Relaxed structures: K2ZnBr4

One point defect at a time was put into K2ZnBr4: K vacancy (site 2 of 2); Br vacancy (site 4 of 4). The perfect cell has 28 atoms. Its lattice was held, and the atoms relaxed.

K2ZnBr4 (P21), relaxed in r2SCAN (VASP):
{"group": "P2_1", "cell": {"a": 7.285, "b": 7.539, "c": 9.015, "beta": 108.5}, "sites": [["Br", "2a", 0.0194, 0.7512, 0.2688], ["Br", "2a", 0.0278, 0.7514, 0.7459], ["Br", "2a", 0.403, 0.0481, 0.0713], ["Br", "2a", 0.4209, 0.0407, 0.6306], ["K", "2a", 0.2121, 0.4818, 0.05], ["K", "2a", 0.2688, 0.4795, 0.5695], ["Zn", "2a", 0.2221, 0.0171, 0.7978]]}

K2ZnBr4 (P21), relaxed in PBEsol (VASP):
{"group": "P2_1", "cell": {"a": 7.228, "b": 7.464, "c": 8.978, "beta": 108.57}, "sites": [["Br", "2a", 0.022, 0.7518, 0.2692], ["Br", "2a", 0.0277, 0.7492, 0.7461], ["Br", "2a", 0.4035, 0.0508, 0.0714], ["Br", "2a", 0.4205, 0.0426, 0.6303], ["K", "2a", 0.214, 0.4812, 0.0506], ["K", "2a", 0.2659, 0.4771, 0.5686], ["Zn", "2a", 0.222, 0.0171, 0.7983]]}

A neutral K vacancy (site 2 of 2) in K2ZnBr4 (P21), 28-atom cell, relaxed in r2SCAN (VASP):
27
Lattice="4.3932 0 8.5646 -7.2845 7.5392 -0.0257 -7.2845 -7.5392 -0.0257" pbc="T T T"
K -5.797 -0.066 0.266
K -13.221 -0.108 0.517
Br -4.544 -3.494 0.558
Br -4.565 4.071 0.569
Zn -9.505 0.096 1.694
Zn -2.18 0.135 1.811
Br -8.085 -1.822 2.13
Br -7.971 1.932 2.157
Br -7.963 -5.565 2.271
Br -0.933 -1.869 2.305
Br -4.178 0.368 3.116
Br -11.36 0.176 3.16
K -3.281 -3.991 3.666
K -3.221 3.759 3.654
K -6.96 0.071 4.848
Br -6.018 -3.232 5.384
Br -6.042 3.495 5.376
Br -2.182 -1.929 6.196
Br -9.51 -1.778 6.24
Br -2.008 2.022 6.32
Br -9.388 1.877 6.4
Zn -0.678 -3.708 6.77
Zn -0.663 3.952 6.765
Br -5.671 0.193 7.924
Br 1.768 0.169 8.015
K -4.313 -3.851 8.106
K -4.287 3.834 8.101

A neutral K vacancy (site 2 of 2) in K2ZnBr4 (P21), 28-atom cell, relaxed in PBEsol (VASP):
27
Lattice="4.3494 0 8.5216 -7.2283 7.4636 -0.0172 -7.2283 -7.4636 -0.0172" pbc="T T T"
K -5.736 -0.067 0.257
Br -4.511 -3.443 0.563
K -13.11 -0.123 0.553
Br -4.53 4.044 0.569
Zn -9.422 0.101 1.695
Zn -2.164 0.138 1.796
Br -8.007 -1.813 2.127
Br -7.894 1.931 2.155
Br -7.891 -5.494 2.259
Br -0.936 -1.863 2.32
Br -4.157 0.426 3.083
Br -11.26 0.174 3.173
K -3.187 3.722 3.642
K -3.252 -3.982 3.664
K -6.918 0.068 4.828
Br -5.984 -3.171 5.363
Br -6.003 3.399 5.369
Br -2.179 -1.922 6.16
Br -9.46 -1.737 6.221
Br -2.021 2.004 6.29
Br -9.338 1.828 6.396
Zn -0.675 3.924 6.736
Zn -0.683 -3.691 6.751
Br -5.648 0.192 7.9
Br 1.755 0.131 7.969
K -4.301 -3.811 8.067
K -4.277 3.823 8.07

A neutral Br vacancy (site 4 of 4) in K2ZnBr4 (P21), 28-atom cell, spin-polarized, relaxed in r2SCAN (VASP):
27
Lattice="4.3932 0 8.5646 -7.2845 7.5392 -0.0257 -7.2845 -7.5392 -0.0257" pbc="T T T"
K -13.165 -0.24 0.373
K -5.891 -0.054 0.376
Br -4.499 -3.369 0.6
Br -4.637 4.077 0.684
Zn -9.503 0.128 1.694
Zn -2.22 0.131 1.724
Br -0.953 -1.875 2.178
Br -8.185 -1.837 2.18
Br -7.96 1.931 2.227
Br -7.923 -5.652 2.267
Br -11.435 0.348 3.116
Br -4.156 0.264 3.149
K -3.17 -3.915 3.643
K -3.191 3.621 3.693
K 0.267 -0.248 4.874
K -7.046 0.1 4.857
Br -6.122 3.947 5.37
Br -9.396 -1.891 6.152
Br -2.328 -1.914 6.271
Br -1.879 1.902 6.31
Br -9.364 1.905 6.428
Zn -0.391 3.88 6.722
Zn -0.745 -3.67 6.874
Br -5.618 0.298 7.91
Br 1.671 0.342 7.942
K -4.172 3.678 8.035
K -4.415 -3.872 8.174

A neutral Br vacancy (site 4 of 4) in K2ZnBr4 (P21), 28-atom cell, spin-polarized, relaxed in PBEsol (VASP):
27
Lattice="4.3494 0 8.5216 -7.2283 7.4636 -0.0172 -7.2283 -7.4636 -0.0172" pbc="T T T"
K -13.044 -0.239 0.389
K -5.838 -0.066 0.389
Br -4.461 -3.301 0.584
Br -4.593 4.059 0.705
Zn -9.423 0.119 1.711
Zn -2.2 0.129 1.706
Br -0.939 -1.874 2.142
Br -8.114 -1.837 2.21
Br -7.877 1.916 2.225
Br -7.846 -5.594 2.275
Br -4.118 0.254 3.143
Br -11.348 0.376 3.117
K -3.126 -3.879 3.622
K -3.15 3.557 3.689
K 0.238 -0.256 4.84
K -7.011 0.092 4.846
Br -6.097 3.91 5.335
Br -9.346 -1.868 6.136
Br -2.344 -1.884 6.228
Br -1.875 1.865 6.29
Br -9.314 1.872 6.409
Zn -0.409 3.843 6.724
Zn -0.764 -3.626 6.831
Br -5.567 0.277 7.889
Br 1.634 0.392 7.902
K -4.173 3.619 7.986
K -4.394 -3.823 8.151
